Computed properties of VCrSe2 (P-3m1)

The starting structure is that of VSe (P6_3/mmc), with half of the V replaced by Cr in one ordered arrangement.

How was it computed?
The geometry is from PBEsol (VASP, 500 eV cutoff) under symmetry constraints. Values from the machine-learned potential SevenNet-0 follow a separate relaxation.

Computing times, on virtual CPUs of a shared server
Method | k-points | One run
PBEsol (VASP) | 11×11×6 | 89 s on 4 CPUs
SevenNet-0 | n/a | under 1 s on 1 CPU
One run is the wall time to compute the 4-atom cell from scratch, at fixed geometry with those k-points, plus any analysis of its bands, orbitals and charges, which differs between methods.

The density of states is a broadened average over interpolated bands, and can be 20% or more from the value at the Fermi level itself. The Fermi velocity is from interpolated bands, which at times puts it 10 to 20% too low. Bulk VCrSe2 was computed with parallel spins. At its relaxed geometry under PBEsol, the lower of two antiparallel starts ends about 70 meV per magnetic atom lower, so the moment, gap and stability given are not the ground state's.

What does the calculation predict?
Property | PBEsol | SevenNet-0
Formation energy (eV/atom) | −0.368 | −0.421
Spin moment per atom (μB) | 1.24 | n/a
Volume per atom (Å³) | 16.56 | 17.83
Bulk modulus (GPa) | n/a | 36
Density of states at E_F (states/eV per atom) | 0.99 | n/a
Highest phonon at Γ (cm⁻¹) | 234 | 209
Mean Fermi velocity (10⁵ m/s) | 2.3 | n/a

It has no band gap in PBEsol, and the states at the Fermi level are mainly V d and Cr d.

What is known of its stability?
At 0 K, PBEsol finds no imaginary vibration at the zone centre, though SevenNet-0 finds it unstable, with imaginary vibration in a supercell of 32 atoms (down to 79i cm⁻¹).

Where are the atoms?
The crystal is trigonal (P-3m1). Its primitive cell in fractional coordinates:
a, b, c = 3.631, 3.631, 5.802 Å; α, β, γ = 90°, 90°, 120°
V 0 0 0
Cr 0 0 0.5
Se 0.6667 0.3333 0.7492
Se 0.3333 0.6667 0.2508